Crystal record: Gd3Au6Ga2 (Im-3m)

The starting structure is that of Gd3Ni6Al2 (Im-3m), with Ni replaced by Au, and Al replaced by Ga.

Method
VASP relaxed the atoms and the lattice in PBE+U, with PBE PAW potentials (Ga_d, Gd, Au), a 520 eV cutoff, Gaussian smearing of 0.1 eV, U = 6 eV on Gd f and 4×4×4 k-points along the computed cell's own vectors. The spins are collinear and spin–orbit coupling is left out, so no moment has an orbital part. An atom's moment is the part within a sphere round it, so the atoms' moments needn't add up to the cell's. In a test, a search of spin orders like the one below ended with antiparallel spins for three in four known antiferromagnets, and with parallel ones for seven in eight ferromagnets.

Computing times, on virtual CPUs of a shared Intel Xeon server
Method | k-points | Work | Runs | Total CPU time
PBE+U (VASP) | 4×4×4 | 1 cell of 22 atoms, relaxed | 5 | 19 h
A total includes any relaxation, mostly from another method's geometry, and further runs for band edges, spin states, other properties or references, whose cells and meshes can differ.

A machine-learned potential finds that the relaxed structure, once disturbed, distorts and gains about 12 meV per atom or more. The PBE+U formation energy is against the pure elements, each relaxed by the same method, and has no fitted corrections. In a test on known compounds, such values lay typically 0.05 eV per atom from measured enthalpies, and over 0.18 in one case of ten. It doesn't show whether the crystal is stable against other compounds.

Structure
The crystal is cubic (Im-3m). Its 22-atom cell in POSCAR format:
Gd3Au6Ga2
1.0
-4.9419 4.9419 4.9419
4.9419 -4.9419 4.9419
4.9419 4.9419 -4.9419
Ga Gd Au
4 6 12
Direct
0 0 0.5
0.5 0 0
0 0.5 0
0.5 0.5 0.5
0.2899 0.2899 0
0 0.2899 0.2899
0 0.7101 0.7101
0.7101 0 0.7101
0.7101 0.7101 0
0.2899 0 0.2899
0.3189 0.6811 0
0 0.6811 0.3189
0.3189 0 0.6811
0.6811 0 0.3189
0.6811 0.3622 0.6811
0.6811 0.3189 0
0.3189 0.6378 0.3189
0 0.3189 0.6811
0.3189 0.3189 0.6378
0.6378 0.3189 0.3189
0.6811 0.6811 0.3622
0.3622 0.6811 0.6811

Spin moments in μB, in the same order of atoms:
PBE+U: 0.01 0.01 0.01 0.01 6.99 6.99 6.99 6.99 6.99 6.99 0.02 0.02 0.02 0.02 0.02 0.02 0.02 0.02 0.02 0.02 0.02 0.02

Results
Net spin moment of the 22-atom cell: PBE+U gives 45.21 μB
Formation energy: PBE+U gives −0.542 eV/atom
Volume: PBE+U gives 21.94 Å³ per atom

In PBE+U the state given has parallel spins, and no gap or one of under 0.1 eV. Its spins started with sizes of 7 μB on Gd. The crystal was first relaxed from a start with parallel spins, and two other patterns of signs were then tried at that geometry. The first state is the one given. The nearest other had antiparallel spins that don't cancel, with a net moment of 30.24 μB for this cell, and lay 7 meV per atom of Gd above it. So small a difference leaves the true order open. The relaxation kept the symmetry of the atoms and their starting spins. Any distortions of under 0.02 Å were then averaged out.